LuAgSeTe (R-3m)

This crystal was modelled from YAgSeTe (R-3m) by replacing Y by Lu.

Our DFT code relaxed the cell in r2SCAN, with our DFT code's soft PAW datasets, plane waves to 500 eV, Gaussian smearing of 0.1 eV. A copy was also relaxed with the hybrid HSE06 (our DFT code), PBEsol (our DFT code) and r2SCAN+SOC (our DFT code).

Computing times, on virtual CPUs of a shared AMD EPYC server
Method | k-points | One run
r2SCAN (our DFT code) | 9×9×9 | 2.6 min on 1 CPU
r2SCAN (VASP) | 9×9×9 | not given
PBEsol (our DFT code) | 9×9×9 | 95 s on 1 CPU
rMS-RPBEl (VASP) | 9×9×9 | not given
r2SCAN+SOC (our DFT code) | 9×9×9 | 97 s on 4 CPUs
PBE0+SOC (our DFT code) | 4×4×4 | 2.5 min on 8 CPUs
HSE06 (our DFT code) | 9×9×9 | 53 s on 16 CPUs
One run is the wall time to compute the 8-atom cell from scratch, at fixed geometry with those k-points, plus any analysis of its bands, orbitals and charges, which differs between methods. Semilocal runs correct the energies, forces and stresses of PBE0+SOC (our DFT code) for a coarse k-mesh, and a single run's time leaves them out.

The crystal is trigonal (R-3m). Its primitive cell in POSCAR format:
LuAgSeTe
1.0
-2.261 3.9162 0
2.261 3.9162 0
2.261 -1.3054 -11.9093
Se Lu Ag Te
2 2 2 2
Direct
0.3927 0.3037 0.089
0.6073 0.6963 0.911
0.2261 0.3869 0.8392
0.7739 0.6131 0.1608
0.6248 0.1876 0.4373
0.3752 0.8124 0.5627
0.7836 0.1082 0.6753
0.2164 0.8918 0.3247

Lu has 4 Se at 2.75 to 2.97 and 3 Te at 3.26 Å.

Property | r2SCAN | HSE06 | PBEsol | r2SCAN+SOC
Band gap (eV) | 1.63 | 1.99 | 1.13 | 1.47
Formation energy (eV/atom) | −1.142 | −1.174 | −0.948 | −1.133
Volume per atom (Å³) | 26.36 | 26.57 | 25.28 | 26.33
Harmonic-mean electron mass (m_e) | 0.493 | 0.458 | 0.402 | 0.502
Harmonic-mean hole mass (m_e) | 0.72 | 0.70 | 0.64 | 0.36
Highest TO phonon at Γ (cm⁻¹) | n/a | n/a | 185 | n/a

In r2SCAN the gap is indirect; the valence edge is mainly Te p and Se p; the conduction edge is mainly Lu d and Lu s.

At 0 K, PBEsol finds no imaginary vibration at the zone centre.